Orthorhombic CaMgHgF6 from first principles

CaMgHgF6 was derived from Ca2HgF6 (Immm) by replacing 50% of the Ca by Sr in an ordered pattern, then replacing Sr by Mg.

Structure relaxed by r2SCAN in our DFT code. Also run on that structure: the hybrid HSE06 (our DFT code). Relaxed separately: PBEsol (our DFT code).

Computing times, on virtual CPUs of a shared AMD EPYC server
Method | k-points | One run
r2SCAN (our DFT code) | 7×7×7 | 64 s on 1 CPU
PBEsol (our DFT code) | 7×7×7 | 37 s on 1 CPU
TM (VASP) | 7×7×7 | not given
DD-PBE0 (our DFT code) | 4×4×4 | 72 s on 1 CPU
HSE06 (our DFT code) | 4×4×4 | 81 s on 1 CPU
One run is the wall time to compute the 9-atom cell from scratch, at fixed geometry with those k-points, plus any analysis of its bands, orbitals and charges, which differs between methods. One run of DD-PBE0 (our DFT code) leaves out the run for its permittivity. Semilocal runs correct the energies, forces and stresses of HSE06 (our DFT code) for a coarse k-mesh, and a single run's time leaves them out.

A machine-learned potential finds that this structure, once disturbed, distorts and gains at least 41 meV per atom. Spin-orbit coupling is left out of the properties listed below, though the crystal holds Hg. The HSE06 k-mesh is coarse, which can put its gap about 0.05 eV off.

data_CaMgHgF6
_symmetry_space_group_name_H-M 'Imm2'
_symmetry_Int_Tables_number 44
_cell_length_a 3.808
_cell_length_b 5.358
_cell_length_c 11.085
_cell_angle_alpha 90
_cell_angle_beta 90
_cell_angle_gamma 90
loop_
_atom_site_label
_atom_site_fract_x
_atom_site_fract_y
_atom_site_fract_z
F1 0 0.2323 0.5102
F2 0 0.2432 0.821
F3 0 0.2727 0.1687
Mg1 0 0 0.6674
Ca1 0 0 0.3302
Hg1 0 0 0.0026

Band gap (eV): r2SCAN gives 3.56, HSE06 gives 4.95, PBEsol gives 2.90
Formation energy (eV/atom): r2SCAN gives −3.143, PBEsol gives −2.892
Volume per atom (Å³): r2SCAN gives 12.56, PBEsol gives 12.53
Harmonic-mean electron mass (m_e): r2SCAN gives 0.607, HSE06 gives 0.605, PBEsol gives 0.570
Long-wavelength refractive index: r2SCAN gives 1.59, PBEsol gives 1.65
Highest TO phonon at Γ (cm⁻¹): r2SCAN gives 414, PBEsol gives 400

In r2SCAN the gap is indirect; the valence edge is mainly F p and Hg d. The hybrid DD-PBE0 in our DFT code disagrees on the band gap, giving 7.41 eV. r2SCAN+D4 in our DFT code has no result, as its dispersion term jumps near this geometry.

At 0 K, r2SCAN finds a vibration that is very soft or unstable.